Relaxed structures: SmScSi

Biaxial strain was applied to SmScSi in the (100) plane. Positive strain is tensile. The atoms and the rest of the lattice relaxed, so that the only stress is the imposed one.

SmScSi (I4/mmm), spin-polarized, relaxed in PBEsol (VASP):
{"group": "I4/mmm", "cell": {"a": 4.241, "c": 15.676}, "sites": [["Sc", "4c", 0, 0.5, 0], ["Si", "4e", 0, 0, 0.3791], ["Sm", "4e", 0, 0, 0.1775]]}

SmScSi (I4/mmm), -2.4% biaxial strain in the (100) plane, spin-polarized, relaxed in PBEsol (VASP):
{"group": "Immm", "cell": {"a": 4.139, "b": 4.328, "c": 15.3}, "sites": [["Sc", "2b", 0, 0.5, 0.5], ["Sc", "2d", 0, 0.5, 0], ["Si", "4i", 0, 0, 0.3778], ["Sm", "4i", 0, 0, 0.1774]]}

SmScSi (I4/mmm), -1.2% biaxial strain in the (100) plane, spin-polarized, relaxed in PBEsol (VASP):
{"group": "Immm", "cell": {"a": 4.19, "b": 4.285, "c": 15.488}, "sites": [["Sc", "2a", 0, 0, 0], ["Sc", "2c", 0, 0, 0.5], ["Si", "4j", 0, 0.5, 0.1215], ["Sm", "4j", 0, 0.5, 0.3224]]}

SmScSi (I4/mmm), +1.2% biaxial strain in the (100) plane, spin-polarized, relaxed in PBEsol (VASP):
{"group": "Immm", "cell": {"a": 4.202, "b": 4.292, "c": 15.864}, "sites": [["Sc", "2a", 0, 0, 0], ["Sc", "2c", 0, 0, 0.5], ["Si", "4j", 0, 0.5, 0.1202], ["Sm", "4j", 0, 0.5, 0.3228]]}

SmScSi (I4/mmm), +2.4% biaxial strain in the (100) plane, spin-polarized, relaxed in PBEsol (VASP):
{"group": "Immm", "cell": {"a": 4.174, "b": 4.342, "c": 16.052}, "sites": [["Sc", "2b", 0, 0.5, 0.5], ["Sc", "2d", 0, 0.5, 0], ["Si", "4i", 0, 0, 0.3805], ["Sm", "4i", 0, 0, 0.1765]]}

SmScSi (I4/mmm), +2.4% biaxial strain in the (100) plane, other dimensions held, spin-polarized, relaxed in PBEsol (VASP):
{"group": "Immm", "cell": {"a": 4.241, "b": 4.342, "c": 16.052}, "sites": [["Sc", "2a", 0, 0, 0], ["Sc", "2c", 0, 0, 0.5], ["Si", "4j", 0, 0.5, 0.1193], ["Sm", "4j", 0, 0.5, 0.3243]]}
